Mg5HgO6 (P2/m)

Mg5HgO6 was derived from Mg5ZnO6 (P2/m; itself made from MgO by substitution) by replacing Zn by Hg.

How was it computed?
The geometry is from PBE (VASP, 520 eV cutoff) under symmetry constraints. Single-point runs followed with the hybrid HSE06@PBE (GPAW). Values from the machine-learned potential MACE-MPA-0 follow a separate relaxation.

Computing times, on virtual CPUs of a shared server
Method | k-points | One run
PBE (VASP) | 7×11×5 | not given
MS2 (VASP) | 7×11×5 | not given
HSE06@PBE (GPAW) | 4×6×3 | 9 min on 8 CPUs
MACE-MPA-0 | n/a | under 1 s on 1 CPU
One run is the wall time to compute the 12-atom cell from scratch, at fixed geometry with those k-points, plus any analysis of its bands, orbitals and charges, which differs between methods.

Spin-orbit coupling is left out of the properties listed below, though the crystal holds Hg.

What does the calculation predict?
Property | Method and value
Band gap (eV) | PBE gives 1.42, HSE06@PBE gives 2.84
Formation energy (eV/atom) | PBE gives −2.212, MACE-MPA-0 gives −2.331
Volume per atom (Å³) | PBE gives 10.59, MACE-MPA-0 gives 10.51
Bulk modulus (GPa) | MACE-MPA-0 gives 139
Harmonic-mean electron mass (m_e) | PBE gives 0.287
Harmonic-mean hole mass (m_e) | PBE gives 1.12

In PBE the gap is indirect; the valence edge is mainly O p and Hg d; the conduction edge is mainly Hg s, O p and O s.

What is known of its stability?
At 0 K, MACE-MPA-0 finds no imaginary vibration in a supercell of 48 atoms.

Where are the atoms?
The crystal is monoclinic (P2/m). Its primitive cell in extended XYZ format, in Å:
12
Lattice="-5.3747 0 -0.0195 0 -3.0882 0 0.0275 0 7.6535" pbc="T T T"
O 0.014 0 3.827
O -2.674 -1.544 3.817
O -1.663 0 1.503
O -0.773 -1.544 6.295
O -4.574 -1.544 1.339
O -3.684 0 6.131
Mg -1.781 0 5.054
Mg -4.474 -1.544 5.01
Mg -3.566 0 2.58
Mg -0.874 -1.544 2.624
Mg 0 0 0
Hg -2.687 -1.544 -0.01